Relaxed structures: CsK2Br3

One point defect at a time was put into CsK2Br3: Cs-on-K antisite; Br vacancy (site 2 of 2). The perfect cell has 30 atoms. Its lattice was held, and the atoms relaxed.

CsK2Br3 (Immm), relaxed in HSE06 (our DFT code):
{"group": "Immm", "cell": {"a": 4.849, "b": 6.989, "c": 14.677}, "sites": [["Br", "2d", 0, 0.5, 0], ["Br", "4j", 0, 0.5, 0.3184], ["Cs", "2a", 0, 0, 0], ["K", "4i", 0, 0, 0.334]]}

CsK2Br3 (Immm), relaxed in PBEsol (GPAW):
{"group": "Immm", "cell": {"a": 4.752, "b": 6.851, "c": 14.389}, "sites": [["Br", "2d", 0, 0.5, 0], ["Br", "4j", 0, 0.5, 0.3183], ["Cs", "2a", 0, 0, 0], ["K", "4i", 0, 0, 0.3347]]}

CsK2Br3 (Immm), relaxed in LDA (our DFT code):
{"group": "Immm", "cell": {"a": 4.626, "b": 6.681, "c": 14.049}, "sites": [["Br", "2d", 0, 0.5, 0], ["Br", "4j", 0, 0.5, 0.3172], ["Cs", "2a", 0, 0, 0], ["K", "4i", 0, 0, 0.3357]]}

CsK2Br3 (Immm), relaxed in r2SCAN+D4 (our DFT code):
{"group": "Immm", "cell": {"a": 4.781, "b": 6.91, "c": 14.544}, "sites": [["Br", "2d", 0, 0.5, 0], ["Br", "4j", 0, 0.5, 0.3173], ["Cs", "2a", 0, 0, 0], ["K", "4i", 0, 0, 0.3351]]}

A neutral Cs-on-K antisite in CsK2Br3 (Immm), 30-atom cell, relaxed in HSE06 (our DFT code):
30
Lattice="7.2742 3.4944 -7.3385 7.2742 3.4944 7.3385 9.6989 -6.9889 0" pbc="T T T"
Cs 7.303 3.475 -7.328
Br 11.98 0.012 -7.224
K 9.669 0.019 -4.88
K 14.548 0 -4.865
Br 14.561 -3.45 -4.694
Br 9.699 3.494 -4.663
Br 7.221 0.159 -2.691
Br 12.115 -0.026 -2.648
Br 16.982 0.026 -2.648
K 12.17 -3.493 -2.436
K 16.973 -3.437 -2.438
K 12.124 3.437 -2.438
Br 14.576 -3.484 0.008
Cs 4.821 0.019 0.01
Cs 9.646 -0.001 -0.044
Cs 14.548 0 0.008
Cs 19.451 0.001 -0.044
Br 9.699 3.494 -0.013
Br 14.521 3.484 0.008
Br 9.842 -3.506 0.115
K 7.311 3.462 2.403
K 12.087 3.527 2.403
K 12.153 -3.513 2.458
Br 7.261 -0.045 2.645
Br 12 0.019 2.573
Br 17.097 -0.019 2.573
Br 14.602 -3.654 4.647
Br 9.699 3.494 4.669
K 9.653 -0.001 4.902
Cs 14.548 0 4.955

A neutral Cs-on-K antisite in CsK2Br3 (Immm), 30-atom cell, relaxed in PBEsol (GPAW):
30
Lattice="7.1274 3.4256 -7.1947 7.1274 3.4256 7.1947 9.5032 -6.8511 0" pbc="T T T"
Cs 7.159 3.41 -7.182
Br 11.733 0.01 -7.075
K 9.464 0.013 -4.784
K 14.255 0 -4.785
Br 14.266 -3.384 -4.6
Br 9.503 3.426 -4.563
Br 11.871 -0.032 -2.599
Br 16.638 0.032 -2.599
Br 7.06 0.161 -2.642
K 11.923 -3.429 -2.376
K 16.626 -3.359 -2.38
K 11.884 3.359 -2.38
Cs 9.44 -0.003 -0.053
Cs 19.069 0.003 -0.053
Br 14.281 -3.417 0.011
Cs 4.72 0.016 0.013
Cs 14.255 0 0.009
Br 9.503 3.426 -0.021
Br 14.229 3.417 0.011
Br 9.649 -3.435 0.119
K 7.169 3.393 2.343
K 11.838 3.459 2.343
K 11.918 -3.439 2.41
Br 11.752 0.02 2.519
Br 16.757 -0.02 2.519
Br 7.116 -0.041 2.594
Br 14.322 -3.587 4.553
Br 9.503 3.426 4.577
K 9.459 0.003 4.818
Cs 14.255 0 4.865

A neutral Cs-on-K antisite in CsK2Br3 (Immm), 30-atom cell, relaxed in r2SCAN (our DFT code):
30
Lattice="7.2062 3.4708 -7.301 7.2062 3.4708 7.301 9.6083 -6.9416 0" pbc="T T T"
Cs 7.239 3.454 -7.289
Br 11.853 0.011 -7.172
K 9.566 0.015 -4.855
K 14.412 0 -4.853
Br 14.426 -3.424 -4.656
Br 9.608 3.471 -4.619
Br 7.134 0.175 -2.698
Br 12 -0.034 -2.647
Br 16.825 0.034 -2.647
K 12.059 -3.474 -2.409
K 16.811 -3.399 -2.415
K 12.014 3.399 -2.415
Cs 9.537 -0.005 -0.057
Cs 19.288 0.005 -0.057
Br 14.443 -3.462 0.01
Cs 4.772 0.017 0.012
Cs 14.412 0 0.012
Br 9.608 3.471 -0.023
Br 14.382 3.462 0.01
Br 9.766 -3.482 0.129
K 12.053 -3.486 2.446
K 7.251 3.435 2.373
K 11.966 3.506 2.373
Br 7.193 -0.047 2.645
Br 11.874 0.021 2.565
Br 16.951 -0.021 2.565
Br 14.484 -3.646 4.603
Br 9.608 3.471 4.63
K 9.56 0.003 4.892
Cs 14.412 0 4.944

A neutral Cs-on-K antisite in CsK2Br3 (Immm), 30-atom cell, relaxed in LDA (our DFT code):
30
Lattice="6.9384 3.3407 -7.0245 6.9384 3.3407 7.0245 9.2512 -6.6813 0" pbc="T T T"
Cs 6.975 3.328 -7.006
Br 11.407 0.007 -6.892
K 9.197 0.008 -4.669
K 13.877 0 -4.691
Br 13.885 -3.299 -4.477
Br 9.251 3.341 -4.429
Br 11.556 -0.044 -2.553
Br 16.198 0.044 -2.553
Br 6.847 0.177 -2.599
K 11.608 -3.351 -2.302
K 16.177 -3.258 -2.309
K 11.576 3.258 -2.309
Cs 9.169 -0.006 -0.069
Cs 18.585 0.006 -0.069
Br 13.902 -3.334 0.015
Cs 4.589 0.012 0.019
Cs 13.877 0 0.01
Br 9.251 3.341 -0.034
Br 13.852 3.334 0.015
Br 9.408 -3.347 0.132
K 6.989 3.306 2.265
K 11.513 3.376 2.265
K 11.618 -3.349 2.356
Br 6.93 -0.041 2.547
Br 11.425 0.023 2.461
Br 16.329 -0.023 2.461
Br 13.969 -3.517 4.426
Br 9.251 3.341 4.455
K 9.208 0.01 4.723
Cs 13.877 0 4.762

A neutral Cs-on-K antisite in CsK2Br3 (Immm), 30-atom cell, relaxed in r2SCAN+D4 (our DFT code):
30
Lattice="7.171 3.4549 -7.2721 7.171 3.4549 7.2721 9.5614 -6.9098 0" pbc="T T T"
Cs 7.204 3.439 -7.26
Br 11.792 0.01 -7.141
K 9.515 0.013 -4.835
K 14.342 0 -4.839
Br 14.354 -3.408 -4.636
Br 9.561 3.455 -4.597
Br 7.094 0.178 -2.69
Br 11.942 -0.037 -2.638
Br 16.742 0.037 -2.638
K 12 -3.46 -2.395
K 16.727 -3.378 -2.401
K 11.957 3.378 -2.401
Cs 9.485 -0.005 -0.061
Cs 19.199 0.005 -0.061
Br 14.372 -3.447 0.011
Cs 4.747 0.016 0.013
Cs 14.342 0 0.013
Br 14.312 3.447 0.011
Br 9.561 3.455 -0.025
Br 9.721 -3.465 0.131
K 11.998 -3.468 2.437
K 7.217 3.419 2.358
K 11.905 3.491 2.358
Br 7.159 -0.046 2.636
Br 11.813 0.021 2.554
Br 16.871 -0.021 2.554
Br 14.419 -3.633 4.582
Br 9.561 3.455 4.61
K 9.513 0.005 4.877
Cs 14.342 0 4.928

A neutral Br vacancy (site 2 of 2) in CsK2Br3 (Immm), 30-atom cell, spin-polarized, relaxed in HSE06 (our DFT code):
29
Lattice="7.2742 3.4944 -7.3385 7.2742 3.4944 7.3385 9.6989 -6.9889 0" pbc="T T T"
K 14.547 -0.013 -4.9
K 9.709 0.145 -4.905
Br 14.542 -3.496 -4.673
Br 9.702 3.533 -4.679
Br 7.281 0.024 -2.674
Br 12.136 0.015 -2.655
Br 16.973 0 -2.66
K 12.113 -3.494 -2.441
K 16.969 -3.477 -2.433
K 12.124 3.494 -2.424
Br 4.86 -3.494 -0.006
Br 9.699 -3.494 -0.003
Br 14.538 -3.495 -0.006
Cs 4.849 0 -0.023
Cs 9.707 -0.007 -0.01
Cs 14.576 0.004 0.03
Cs 19.37 -0.004 0.03
Br 9.694 3.488 -0.001
Br 14.553 3.501 -0.001
K 12.125 -3.481 2.439
K 7.264 3.349 2.434
K 12.124 3.494 2.433
Br 7.271 -0.039 2.659
Br 12.13 0.002 2.666
Br 14.535 -3.51 4.683
Br 9.692 3.471 4.665
K 9.703 -0.018 4.905
K 14.559 0 4.897
Cs 16.965 -3.487 7.329

A neutral Br vacancy (site 2 of 2) in CsK2Br3 (Immm), 30-atom cell, spin-polarized, relaxed in PBEsol (GPAW):
29
Lattice="7.1274 3.4256 -7.1947 7.1274 3.4256 7.1947 9.5032 -6.8511 0" pbc="T T T"
K 14.256 -0.02 -4.815
K 9.514 0.173 -4.821
Br 14.246 -3.428 -4.582
Br 9.512 3.485 -4.582
Br 7.141 0.005 -2.628
Br 11.887 -0.007 -2.605
Br 16.631 0 -2.607
K 11.885 -3.427 -2.372
K 16.628 -3.408 -2.377
K 11.879 3.426 -2.363
Cs 9.498 -6.844 -0.004
Br 9.503 -3.426 -0.015
Br 14.255 -3.423 -0.001
Cs 4.752 0 -0.025
Cs 9.508 -0.007 -0.004
Cs 14.276 0.006 0.019
Cs 18.985 -0.006 0.019
Br 9.494 3.421 0.002
Br 14.264 3.43 0.002
K 11.878 -3.405 2.379
K 7.117 3.253 2.374
K 11.879 3.426 2.373
Br 7.119 -0.059 2.613
Br 11.887 0.002 2.613
Br 14.247 -3.419 4.589
Br 9.49 3.42 4.567
K 9.506 -0.018 4.818
K 14.249 0.002 4.823
Br 11.879 -0.003 7.193

A neutral Br vacancy (site 2 of 2) in CsK2Br3 (Immm), 30-atom cell, spin-polarized, relaxed in r2SCAN (our DFT code):
29
Lattice="7.2062 3.4708 -7.301 7.2062 3.4708 7.301 9.6083 -6.9416 0" pbc="T T T"
K 14.415 -0.016 -4.885
K 9.625 0.152 -4.894
Br 14.413 -3.475 -4.633
Br 9.614 3.517 -4.64
Br 7.214 0.028 -2.676
Br 16.815 0 -2.658
Br 12.031 0.018 -2.649
K 11.989 -3.469 -2.431
K 16.811 -3.452 -2.408
K 12.01 3.471 -2.398
Br 4.825 -3.47 -0.014
Br 9.608 -3.471 0.004
Br 14.391 -3.472 -0.014
Cs 4.804 0 -0.024
Cs 9.615 -0.009 -0.008
Cs 14.452 0.006 0.046
Cs 19.177 -0.006 0.046
Br 9.603 3.46 -0.001
Br 14.418 3.481 -0.001
K 12.008 -3.455 2.416
K 7.19 3.319 2.407
K 12.01 3.471 2.408
Br 7.201 -0.046 2.661
Br 12.01 0.004 2.667
Br 9.6 3.443 4.625
Br 14.392 -3.489 4.652
K 9.611 -0.019 4.892
K 14.434 -0.002 4.87
Cs 16.807 -3.462 7.293

A neutral Br vacancy (site 2 of 2) in CsK2Br3 (Immm), 30-atom cell, spin-polarized, relaxed in LDA (our DFT code):
29
Lattice="6.9384 3.3407 -7.0245 6.9384 3.3407 7.0245 9.2512 -6.6813 0" pbc="T T T"
K 13.879 -0.029 -4.717
K 9.269 0.188 -4.721
Br 13.869 -3.352 -4.455
Br 9.264 3.419 -4.456
Br 6.956 0.012 -2.583
Br 11.575 -0.007 -2.554
Br 16.19 0 -2.562
K 11.556 -3.343 -2.314
K 16.188 -3.323 -2.306
K 11.564 3.341 -2.287
Cs 9.248 -6.674 0.001
Br 9.251 -3.341 -0.014
Br 13.866 -3.337 -0.007
Cs 4.626 0 -0.028
Cs 9.255 -0.007 0.001
Cs 13.908 0.008 0.027
Cs 18.472 -0.008 0.027
Br 9.24 3.334 0.005
Br 13.888 3.348 0.005
K 11.562 -3.311 2.308
K 6.921 3.153 2.303
K 11.564 3.341 2.304
Br 6.926 -0.078 2.568
Br 11.572 0.011 2.569
Br 9.234 3.328 4.442
Br 13.866 -3.334 4.471
K 9.253 -0.017 4.719
K 13.885 0.002 4.711
Br 11.575 -0.004 7.017

A neutral Br vacancy (site 2 of 2) in CsK2Br3 (Immm), 30-atom cell, spin-polarized, relaxed in r2SCAN+D4 (our DFT code):
29
Lattice="7.171 3.4549 -7.2721 7.171 3.4549 7.2721 9.5614 -6.9098 0" pbc="T T T"
K 14.345 -0.015 -4.871
K 9.581 0.143 -4.875
Br 14.342 -3.46 -4.614
Br 9.567 3.5 -4.619
Br 7.181 0.027 -2.669
Br 16.732 0 -2.651
Br 11.976 0.017 -2.637
K 11.921 -3.452 -2.427
K 16.729 -3.437 -2.396
K 11.952 3.455 -2.384
Br 4.805 -3.455 -0.017
Br 9.561 -3.455 0.003
Br 14.317 -3.455 -0.017
Cs 4.781 0 -0.024
Cs 9.568 -0.008 -0.006
Br 9.555 3.445 -0.001
Br 14.349 3.464 -0.001
Cs 14.391 0.006 0.053
Cs 19.074 -0.006 0.053
K 11.949 -3.44 2.401
K 7.151 3.312 2.397
K 11.952 3.455 2.395
Br 7.165 -0.045 2.653
Br 11.952 0.005 2.658
Br 14.318 -3.472 4.636
Br 9.552 3.428 4.604
K 14.373 -0.003 4.845
K 9.565 -0.018 4.876
Cs 16.725 -3.447 7.266
